Monoclinic Y2Al3InN6 from first principles

This crystal was derived from Y2Sc3InN6 (C2/m; itself made from ScN by substitution) by replacing Sc by Al.

The geometry is from r2SCAN (VASP, 520 eV cutoff) under symmetry constraints. Single-point runs followed with the hybrid PBE0 (VASP). Values from PBEsol (VASP) and the machine-learned potential PET-OMat-S follow a separate relaxation.

Computing times, on virtual CPUs of a shared Intel Xeon server
Method | k-points | One run
r2SCAN (VASP) | 8×5×8 | 3 min on 4 CPUs
PBEsol (VASP) | 8×5×8 | 2.8 min on 2 CPUs
r2SCAN+rVV10 (VASP) | 8×5×8 | 7.9 min on 2 CPUs
PBE0 (VASP) | 5×3×5 | 11 min on 16 CPUs
PET-OMat-S | n/a | under 1 s on 1 CPU
One run is the wall time to compute the 12-atom cell from scratch, at fixed geometry with those k-points, plus any analysis of its bands, orbitals and charges, which differs between methods.

Property | Method and value
Band gap (eV) | r2SCAN gives 1.91, PBE0 gives 3.25, PBEsol gives 1.39
Formation energy (eV/atom) | r2SCAN gives −1.203, PBEsol gives −1.125, PET-OMat-S gives −1.005
Volume per atom (Å³) | r2SCAN gives 11.07, PBEsol gives 10.98, PET-OMat-S gives 11.25
Bulk modulus (GPa) | PET-OMat-S gives 184
Harmonic-mean electron mass (m_e) | r2SCAN gives 0.426, PBEsol gives 0.399
Harmonic-mean hole mass (m_e) | PBEsol gives 0.48

In r2SCAN the gap is nearly direct; the valence edge is mainly N p; the conduction edge is mainly Y d.

At 0 K, PET-OMat-S finds no imaginary vibration in a supercell of 48 atoms.

Monoclinic, C2/m (No. 12), with a = 16.246 Å, b = 3.167 Å, c = 5.461 Å, β = 109.0°
N 4i (0.5781, 0, 0.217), 4i (0.2463, 0, 0.216), 4i (0.0844, 0, 0.789)
Al 4i (0.6684, 0, 0.005), 2a (0, 0, 0)
Y 4i (0.1628, 0, 0.501)
In 2d (0, 1/2, 1/2)

Y has 6 N at 2.32 to 2.38 Å; Al has 6 N at 2.06 to 2.17 Å; In has 6 N at 2.30 to 2.34 Å.